Relaxed structures: AlB3N2P2

In AlB3N2P2, every P atom was replaced by As or Sb. Each began in the structure of AlB3N2P2, and the atoms and the lattice relaxed within its symmetry.

AlB3N2P2 (P3m1), unstable to distortion according to a learned potential, relaxed in r2SCAN+rVV10 (VASP):
{"group": "P3m1", "cell": {"a": 2.58, "c": 16.013}, "sites": [["Al", "1a", 0, 0, 0.0459], ["B", "1a", 0, 0, 0.4042], ["B", "1a", 0, 0, 0.6101], ["B", "1a", 0, 0, 0.9073], ["N", "1b", "1/3", "2/3", 0.4043], ["N", "1c", "2/3", "1/3", 0.6099], ["P", "1b", "1/3", "2/3", 0.8267], ["P", "1c", "2/3", "1/3", 0.1917]]}

AlB3N2P2 (P3m1), unstable to distortion according to a learned potential, relaxed in rev-vdW-DF2 (VASP):
{"group": "P3m1", "cell": {"a": 2.587, "c": 16.006}, "sites": [["Al", "1a", 0, 0, 0.045], ["B", "1a", 0, 0, 0.4046], ["B", "1a", 0, 0, 0.6103], ["B", "1a", 0, 0, 0.9064], ["N", "1b", "1/3", "2/3", 0.4048], ["N", "1c", "2/3", "1/3", 0.6102], ["P", "1b", "1/3", "2/3", 0.8239], ["P", "1c", "2/3", "1/3", 0.1947]]}

AlB3N2P2 (P3m1), unstable to distortion according to a learned potential, relaxed in LDA (CP2K):
{"group": "P3m1", "cell": {"a": 2.561, "c": 15.866}, "sites": [["Al", "1a", 0, 0, 0.0458], ["B", "1a", 0, 0, 0.403], ["B", "1a", 0, 0, 0.6105], ["B", "1a", 0, 0, 0.9074], ["N", "1b", "1/3", "2/3", 0.4032], ["N", "1c", "2/3", "1/3", 0.6104], ["P", "1b", "1/3", "2/3", 0.8259], ["P", "1c", "2/3", "1/3", 0.1938]]}

AlB3N2As2 (P3m1), unstable to distortion according to a learned potential, relaxed in r2SCAN+rVV10 (VASP):
{"group": "P3m1", "cell": {"a": 2.62, "c": 16.973}, "sites": [["Al", "1a", 0, 0, 0.0343], ["As", "1b", "1/3", "2/3", 0.8126], ["As", "1c", "2/3", "1/3", 0.2028], ["B", "1a", 0, 0, 0.4137], ["B", "1a", 0, 0, 0.6082], ["B", "1a", 0, 0, 0.9059], ["N", "1b", "1/3", "2/3", 0.4141], ["N", "1c", "2/3", "1/3", 0.6083]]}

AlB3N2As2 (P3m1), unstable to distortion according to a learned potential, relaxed in rev-vdW-DF2 (VASP):
{"group": "P3m1", "cell": {"a": 2.631, "c": 16.923}, "sites": [["Al", "1a", 0, 0, 0.0358], ["As", "1b", "1/3", "2/3", 0.8108], ["As", "1c", "2/3", "1/3", 0.2037], ["B", "1a", 0, 0, 0.4132], ["B", "1a", 0, 0, 0.6081], ["B", "1a", 0, 0, 0.9065], ["N", "1b", "1/3", "2/3", 0.4136], ["N", "1c", "2/3", "1/3", 0.6083]]}

AlB3N2As2 (P3m1), unstable to distortion according to a learned potential, relaxed in LDA (CP2K):
{"group": "P3m1", "cell": {"a": 2.601, "c": 16.763}, "sites": [["Al", "1a", 0, 0, 0.0366], ["As", "1b", "1/3", "2/3", 0.8126], ["As", "1c", "2/3", "1/3", 0.2017], ["B", "1a", 0, 0, 0.4127], ["B", "1a", 0, 0, 0.6079], ["B", "1a", 0, 0, 0.9073], ["N", "1b", "1/3", "2/3", 0.4131], ["N", "1c", "2/3", "1/3", 0.608]]}

AlB3N2Sb2 (P3m1), unstable to distortion according to a learned potential, relaxed in r2SCAN+rVV10 (VASP):
{"group": "P3m1", "cell": {"a": 2.761, "c": 17.672}, "sites": [["Al", "1a", 0, 0, 0.0308], ["B", "1a", 0, 0, 0.4178], ["B", "1a", 0, 0, 0.6053], ["B", "1a", 0, 0, 0.9099], ["N", "1b", "1/3", "2/3", 0.4183], ["N", "1c", "2/3", "1/3", 0.6054], ["Sb", "1b", "1/3", "2/3", 0.8053], ["Sb", "1c", "2/3", "1/3", 0.2071]]}

AlB3N2Sb2 (P3m1), unstable to distortion according to a learned potential, relaxed in rev-vdW-DF2 (VASP):
{"group": "P3m1", "cell": {"a": 2.772, "c": 17.55}, "sites": [["Al", "1a", 0, 0, 0.0323], ["B", "1a", 0, 0, 0.4176], ["B", "1a", 0, 0, 0.6056], ["B", "1a", 0, 0, 0.9102], ["N", "1b", "1/3", "2/3", 0.4181], ["N", "1c", "2/3", "1/3", 0.6057], ["Sb", "1b", "1/3", "2/3", 0.8027], ["Sb", "1c", "2/3", "1/3", 0.2078]]}

AlB3N2Sb2 (P3m1), unstable to distortion according to a learned potential, relaxed in LDA (CP2K):
{"group": "P3m1", "cell": {"a": 2.741, "c": 17.433}, "sites": [["Al", "1a", 0, 0, 0.0313], ["B", "1a", 0, 0, 0.418], ["B", "1a", 0, 0, 0.6062], ["B", "1a", 0, 0, 0.9098], ["N", "1b", "1/3", "2/3", 0.4184], ["N", "1c", "2/3", "1/3", 0.6063], ["Sb", "1b", "1/3", "2/3", 0.8033], ["Sb", "1c", "2/3", "1/3", 0.2068]]}

AlB3N2As2 (P3m1), held on the lattice of AlB3N2P2, relaxed in r2SCAN+rVV10 (VASP):
{"group": "P3m1", "cell": {"a": 2.58, "c": 16.01}, "sites": [["Al", "1a", 0, 0, 0.0432], ["As", "1b", "1/3", "2/3", 0.8026], ["As", "1c", "2/3", "1/3", 0.2102], ["B", "1a", 0, 0, 0.4139], ["B", "1a", 0, 0, 0.6038], ["B", "1a", 0, 0, 0.9078], ["N", "1b", "1/3", "2/3", 0.4146], ["N", "1c", "2/3", "1/3", 0.6039]]}

AlB3N2As2 (P3m1), held on the lattice of AlB3N2P2, relaxed in rev-vdW-DF2 (VASP):
{"group": "P3m1", "cell": {"a": 2.587, "c": 16.011}, "sites": [["Al", "1a", 0, 0, 0.043], ["As", "1b", "1/3", "2/3", 0.8006], ["As", "1c", "2/3", "1/3", 0.2119], ["B", "1a", 0, 0, 0.4144], ["B", "1a", 0, 0, 0.6038], ["B", "1a", 0, 0, 0.9073], ["N", "1b", "1/3", "2/3", 0.4151], ["N", "1c", "2/3", "1/3", 0.6039]]}

AlB3N2As2 (P3m1), held on the lattice of AlB3N2P2, relaxed in LDA (CP2K):
{"group": "P3m1", "cell": {"a": 2.561, "c": 15.871}, "sites": [["Al", "1a", 0, 0, 0.043], ["As", "1b", "1/3", "2/3", 0.8017], ["As", "1c", "2/3", "1/3", 0.2104], ["B", "1a", 0, 0, 0.414], ["B", "1a", 0, 0, 0.6044], ["B", "1a", 0, 0, 0.9074], ["N", "1b", "1/3", "2/3", 0.4146], ["N", "1c", "2/3", "1/3", 0.6045]]}
